BaSnF4 (P21)

BaSnF4 was modelled from PbSnF4 (P21; itself made from SnF2 by substitution) by replacing Pb by Ba.

Method
We optimised the atoms and lattice with plane-wave PBE in GPAW, keeping the symmetry. We then ran the hybrid HSEsol (VASP) on the result.

Computing times, on virtual CPUs of a shared server
Method | k-points | One run
PBE (GPAW) | 5×5×3 | 5 min on 2 CPUs
HSEsol (VASP) | 3×3×2 | not given
One run is the wall time to compute the 12-atom cell from scratch, at fixed geometry with those k-points, plus any analysis of its bands, orbitals and charges, which differs between methods.

An atom moved by 2.0 Å as the cell relaxed, so its bonds may not be those that it was built with. The cell's proportions changed by 25% as it relaxed. In PBE, the conduction edge lies off the points of symmetry and was only roughly located, which at times puts the electron mass 10% or more off. In PBE, the valence edge lies off the points of symmetry and was only roughly located, which at times puts the hole mass 10% or more off.

Properties
Property | PBE | HSEsol
Band gap (eV) | 4.00 | 5.01
Formation energy (eV/atom) | −3.055 | n/a
Volume per atom (Å³) | 19.75 | n/a
Harmonic-mean electron mass (m_e) | 0.967 | n/a
Harmonic-mean hole mass (m_e) | 3.10 | n/a

In PBE the gap is indirect; the valence edge is mainly F p and Sn s; the conduction edge is mainly Sn p and F p. Local-orbital PBEsol in the program SIESTA disagrees on the volume per atom, giving 17.52 Å³. Local-orbital PBEsol in the program CP2K has no result, as its relaxation didn't settle in 14 steps. mBJ in the program VASP has no result, as it failed a test of convergence.

Experiment
A sample of this composition has been made, with a cell that fits P4/nmm (quoted by Mercadier et al., 2024).

Structure
{"space_group": "P21 (No. 4)", "abc_angstrom": [4.691, 5.851, 8.683], "angles": [90, 95.92, 90], "sites": [["F", "2a", 0.7283, 0.4365, 0.381], ["F", "2a", 0.1797, 0.6521, 0.2647], ["F", "2a", 0.9921, 0.0402, 0.0966], ["F", "2a", 0.2753, 0.4382, 0.6427], ["Sn", "2a", 0.2237, 0.2262, 0.8467], ["Ba", "2a", 0.2321, 0.2068, 0.3705]]}

Ba has 8 F at 2.67 to 2.84 Å; Sn has 4 F at 2.08 to 2.63 Å.